Crystal record: Cd4Pd2GaAl (P-6m2)

This crystal was derived from Mg4Pd2GaAl (P-6m2) by replacing Mg by Cd.

r2SCAN: meta-GGA DFT (our DFT code), gave the structure
PBEsol: plane-wave DFT (our DFT code), relaxed for itself
SevenNet-l3i5: machine-learned potential, relaxed for itself

Computing times, on virtual CPUs of a shared AMD EPYC server
Method | k-points | One run
r2SCAN (our DFT code) | 11×11×5 | 1.8 min on 1 CPU
PBEsol (our DFT code) | 11×11×5 | 55 s on 1 CPU
LAK (VASP) | 11×11×5 | not given
r2SCAN-L (VASP) | 11×11×5 | not given
HSE06 (our DFT code) | 9×9×4 | 3.2 min on 8 CPUs
SevenNet-l3i5 | n/a | under 1 s on 1 CPU
One run is the wall time to compute the 8-atom cell from scratch, at fixed geometry with those k-points, plus any analysis of its bands, orbitals and charges, which differs between methods.

The resistivity is only the part that phonons cause in a perfect, ordered crystal, by the Boltzmann equation with harmonic phonons and no thermal expansion. In tests, half of 74 compounds measured 1.1 to 2 times r2SCAN's value, or 1.2 to 2.1 times PBEsol's, in part from their defects. A quarter measured more, carbides often several times as much, and a few about a third less than was computed. The mean over directions is the inverse of the mean conductivity, and is near a polycrystal's value.

{"space_group": "P-6m2 (No. 187)", "abc_angstrom": [4.397, 4.397, 8.797], "angles": [90, 90, 120], "sites": [["Cd", "2i", 0.6667, 0.3333, 0.3289], ["Cd", "2g", 0, 0, 0.1732], ["Al", "1d", 0.3333, 0.6667, 0.5], ["Ga", "1c", 0.3333, 0.6667, 0], ["Pd", "1e", 0.6667, 0.3333, 0], ["Pd", "1b", 0, 0, 0.5]]}

Property | Method and value
Formation energy (eV/atom) | r2SCAN gives −0.347, PBEsol gives −0.346, SevenNet-l3i5 gives −0.322
Volume per atom (Å³) | r2SCAN gives 18.41, PBEsol gives 18.00, SevenNet-l3i5 gives 18.99
Resistivity from phonons at 300 K (mean over directions), in μΩ cm | r2SCAN gives 8.69, PBEsol gives 8.25
Bulk modulus (GPa) | PBEsol gives 104, SevenNet-l3i5 gives 83

It has no band gap in r2SCAN. It has none in HSE06 either.

At 0 K, r2SCAN finds no imaginary vibration in a supercell of 256 atoms.